Relaxed structures: MgCdHgTe3

In MgCdHgTe3, every Te atom was replaced by S or Se. Each began in the structure of MgCdHgTe3, and the atoms and the lattice relaxed within its symmetry.

MgCdHgTe3 (P3m1), relaxed in PBEsol+D3(BJ) (VASP):
{"group": "P3m1", "cell": {"a": 4.54, "c": 11.033}, "sites": [["Cd", "1a", 0, 0, 0.0018], ["Hg", "1c", "2/3", "1/3", 0.665], ["Mg", "1b", "1/3", "2/3", 0.3357], ["Te", "1a", 0, 0, 0.7501], ["Te", "1b", "1/3", "2/3", 0.0858], ["Te", "1c", "2/3", "1/3", 0.4115]]}

MgCdHgTe3 (P3m1), relaxed in r2SCAN+rVV10 (VASP):
{"group": "P3m1", "cell": {"a": 4.606, "c": 11.22}, "sites": [["Cd", "1a", 0, 0, 0.0016], ["Hg", "1c", "2/3", "1/3", 0.6644], ["Mg", "1b", "1/3", "2/3", 0.3359], ["Te", "1a", 0, 0, 0.7501], ["Te", "1b", "1/3", "2/3", 0.087], ["Te", "1c", "2/3", "1/3", 0.411]]}

MgCdHgTe3 (P3m1), relaxed in LDA (SIESTA):
{"group": "P3m1", "cell": {"a": 4.562, "c": 11.07}, "sites": [["Cd", "1a", 0, 0, 0.0016], ["Hg", "1c", "2/3", "1/3", 0.6665], ["Mg", "1b", "1/3", "2/3", 0.3347], ["Te", "1a", 0, 0, 0.7501], ["Te", "1b", "1/3", "2/3", 0.0842], ["Te", "1c", "2/3", "1/3", 0.4129]]}

MgCdHgS3 (P3m1), relaxed in r2SCAN+rVV10 (VASP):
{"group": "P3m1", "cell": {"a": 4.108, "c": 10.029}, "sites": [["Cd", "1a", 0, 0, 0.005], ["Hg", "1c", "2/3", "1/3", 0.6592], ["Mg", "1b", "1/3", "2/3", 0.3359], ["S", "1a", 0, 0, 0.7525], ["S", "1b", "1/3", "2/3", 0.0929], ["S", "1c", "2/3", "1/3", 0.4044]]}

MgCdHgS3 (P3m1), relaxed in LDA (SIESTA):
{"group": "P3m1", "cell": {"a": 4.082, "c": 9.864}, "sites": [["Cd", "1a", 0, 0, 0.0051], ["Hg", "1c", "2/3", "1/3", 0.6618], ["Mg", "1b", "1/3", "2/3", 0.3367], ["S", "1a", 0, 0, 0.7516], ["S", "1b", "1/3", "2/3", 0.0895], ["S", "1c", "2/3", "1/3", 0.4052]]}

MgCdHgSe3 (P3m1), relaxed in PBEsol+D3(BJ) (VASP):
{"group": "P3m1", "cell": {"a": 4.252, "c": 10.315}, "sites": [["Cd", "1a", 0, 0, 0.0045], ["Hg", "1c", "2/3", "1/3", 0.6614], ["Mg", "1b", "1/3", "2/3", 0.3368], ["Se", "1a", 0, 0, 0.7514], ["Se", "1b", "1/3", "2/3", 0.0899], ["Se", "1c", "2/3", "1/3", 0.406]]}

MgCdHgSe3 (P3m1), relaxed in r2SCAN+rVV10 (VASP):
{"group": "P3m1", "cell": {"a": 4.297, "c": 10.47}, "sites": [["Cd", "1a", 0, 0, 0.0044], ["Hg", "1c", "2/3", "1/3", 0.6607], ["Mg", "1b", "1/3", "2/3", 0.3362], ["Se", "1a", 0, 0, 0.7519], ["Se", "1b", "1/3", "2/3", 0.0912], ["Se", "1c", "2/3", "1/3", 0.4056]]}

MgCdHgSe3 (P3m1), relaxed in LDA (SIESTA):
{"group": "P3m1", "cell": {"a": 4.277, "c": 10.295}, "sites": [["Cd", "1a", 0, 0, 0.0047], ["Hg", "1c", "2/3", "1/3", 0.6629], ["Mg", "1b", "1/3", "2/3", 0.3375], ["Se", "1a", 0, 0, 0.7506], ["Se", "1b", "1/3", "2/3", 0.0883], ["Se", "1c", "2/3", "1/3", 0.406]]}
